Relaxed structures: InN

In InN, a fraction x of the In atoms was replaced by Ga. Every composition used one cell of 8 atoms with 4 of these sites, and the atoms and the lattice relaxed.

InN (F-43m), relaxed in PBEsol+D3(BJ) (GPAW):
{"group": "F-43m", "cell": {"a": 4.951}, "sites": [["In", "4a", 0, 0, 0], ["N", "4c", 0.25, 0.25, 0.25]]}

InN (F-43m), relaxed in PBE+D3 (SIESTA):
{"group": "F-43m", "cell": {"a": 5.065}, "sites": [["In", "4a", 0, 0, 0], ["N", "4c", 0.25, 0.25, 0.25]]}

In3GaN4 (P-43m), relaxed in PBE (our DFT code):
{"group": "P-43m", "cell": {"a": 4.922}, "sites": [["Ga", "1a", 0, 0, 0], ["In", "3c", 0, 0.5, 0.5], ["N", "4e", 0.2347, 0.2347, 0.2347]]}

In3GaN4 (P-43m), relaxed in PBE+D3 (SIESTA):
{"group": "P-43m", "cell": {"a": 4.934}, "sites": [["Ga", "1a", 0, 0, 0], ["In", "3c", 0, 0.5, 0.5], ["N", "4e", 0.2343, 0.2343, 0.2343]]}

InGaN2 (P-4m2), relaxed in PBE (our DFT code):
{"group": "P-4m2", "cell": {"a": 3.377, "c": 4.839}, "sites": [["Ga", "1a", 0, 0, 0], ["In", "1c", 0.5, 0.5, 0.5], ["N", "2g", 0, 0.5, 0.7794]]}

InGaN2 (P-4m2), relaxed in PBEsol+D3(BJ) (GPAW):
{"group": "P-4m2", "cell": {"a": 3.34, "c": 4.773}, "sites": [["Ga", "1a", 0, 0, 0], ["In", "1c", 0.5, 0.5, 0.5], ["N", "2g", 0, 0.5, 0.775]]}

InGaN2 (P-4m2), relaxed in PBE+D3 (SIESTA):
{"group": "P-4m2", "cell": {"a": 3.381, "c": 4.846}, "sites": [["Ga", "1a", 0, 0, 0], ["In", "1c", 0.5, 0.5, 0.5], ["N", "2g", 0, 0.5, 0.7803]]}

InGa3N4 (P-43m), relaxed in PBE (our DFT code):
{"group": "P-43m", "cell": {"a": 4.673}, "sites": [["Ga", "3d", 0, 0, 0.5], ["In", "1b", 0.5, 0.5, 0.5], ["N", "4e", 0.2358, 0.2358, 0.7642]]}

InGa3N4 (P-43m), relaxed in PBE+D3 (SIESTA):
{"group": "P-43m", "cell": {"a": 4.672}, "sites": [["Ga", "3d", 0, 0, 0.5], ["In", "1b", 0.5, 0.5, 0.5], ["N", "4e", 0.2353, 0.2353, 0.7647]]}

GaN (F-43m), relaxed in PBEsol+D3(BJ) (GPAW):
{"group": "F-43m", "cell": {"a": 4.538}, "sites": [["Ga", "4a", 0, 0, 0], ["N", "4c", 0.25, 0.25, 0.25]]}

GaN (F-43m), relaxed in PBE+D3 (SIESTA):
{"group": "F-43m", "cell": {"a": 4.541}, "sites": [["Ga", "4a", 0, 0, 0], ["N", "4c", 0.25, 0.25, 0.25]]}
